Relaxed structures: Ti3Ni4

Hydrostatic pressure was applied to Ti3Ni4. The atoms and the lattice relaxed at each pressure.

Ti3Ni4 (R-3), relaxed in r2SCAN (VASP):
{"group": "R-3", "cell": {"a": 11.16, "c": 5.01}, "sites": [["Ni", "3a", 0, 0, 0], ["Ni", "3b", 0, 0, 0.5], ["Ni", "18f", 0.0526, 0.7877, 0.7067], ["Ti", "18f", 0.0427, 0.8234, 0.2179]]}

Ti3Ni4 (R-3), relaxed in PBEsol (VASP):
{"group": "R-3", "cell": {"a": 11.1, "c": 4.974}, "sites": [["Ni", "3a", 0, 0, 0], ["Ni", "3b", 0, 0, 0.5], ["Ni", "18f", 0.0528, 0.7878, 0.7065], ["Ti", "18f", 0.0431, 0.8236, 0.2177]]}

Ti3Ni4 (R-3), at 3 GPa, relaxed in r2SCAN (VASP):
{"group": "R-3", "cell": {"a": 11.098, "c": 4.986}, "sites": [["Ni", "3a", 0, 0, 0], ["Ni", "3b", 0, 0, 0.5], ["Ni", "18f", 0.0525, 0.788, 0.7065], ["Ti", "18f", 0.0428, 0.8235, 0.218]]}

Ti3Ni4 (R-3), at 3 GPa, relaxed in PBEsol (VASP):
{"group": "R-3", "cell": {"a": 11.039, "c": 4.95}, "sites": [["Ni", "3a", 0, 0, 0], ["Ni", "3b", 0, 0, 0.5], ["Ni", "18f", 0.0528, 0.7881, 0.7063], ["Ti", "18f", 0.0432, 0.8237, 0.2177]]}

Ti3Ni4 (R-3), at 6 GPa, relaxed in r2SCAN (VASP):
{"group": "R-3", "cell": {"a": 11.041, "c": 4.962}, "sites": [["Ni", "3a", 0, 0, 0], ["Ni", "3b", 0, 0, 0.5], ["Ni", "18f", 0.0525, 0.7883, 0.7063], ["Ti", "18f", 0.0429, 0.8236, 0.218]]}

Ti3Ni4 (R-3), at 6 GPa, relaxed in PBEsol (VASP):
{"group": "R-3", "cell": {"a": 10.981, "c": 4.927}, "sites": [["Ni", "3a", 0, 0, 0], ["Ni", "3b", 0, 0, 0.5], ["Ni", "18f", 0.0527, 0.7884, 0.7061], ["Ti", "18f", 0.0433, 0.8238, 0.2177]]}

Ti3Ni4 (R-3), at 9 GPa, relaxed in r2SCAN (VASP):
{"group": "R-3", "cell": {"a": 10.987, "c": 4.94}, "sites": [["Ni", "3a", 0, 0, 0], ["Ni", "3b", 0, 0, 0.5], ["Ni", "18f", 0.0524, 0.7885, 0.7062], ["Ti", "18f", 0.0431, 0.8237, 0.2181]]}

Ti3Ni4 (R-3), at 9 GPa, relaxed in PBEsol (VASP):
{"group": "R-3", "cell": {"a": 10.928, "c": 4.906}, "sites": [["Ni", "3a", 0, 0, 0], ["Ni", "3b", 0, 0, 0.5], ["Ni", "18f", 0.0527, 0.7886, 0.706], ["Ti", "18f", 0.0434, 0.8239, 0.2178]]}

Ti3Ni4 (R-3), at 12 GPa, relaxed in r2SCAN (VASP):
{"group": "R-3", "cell": {"a": 10.937, "c": 4.92}, "sites": [["Ni", "3a", 0, 0, 0], ["Ni", "3b", 0, 0, 0.5], ["Ni", "18f", 0.0524, 0.7888, 0.7061], ["Ti", "18f", 0.0432, 0.8237, 0.2181]]}

Ti3Ni4 (R-3), at 12 GPa, relaxed in PBEsol (VASP):
{"group": "R-3", "cell": {"a": 10.878, "c": 4.886}, "sites": [["Ni", "3a", 0, 0, 0], ["Ni", "3b", 0, 0, 0.5], ["Ni", "18f", 0.0527, 0.7889, 0.7058], ["Ti", "18f", 0.0435, 0.8239, 0.2178]]}
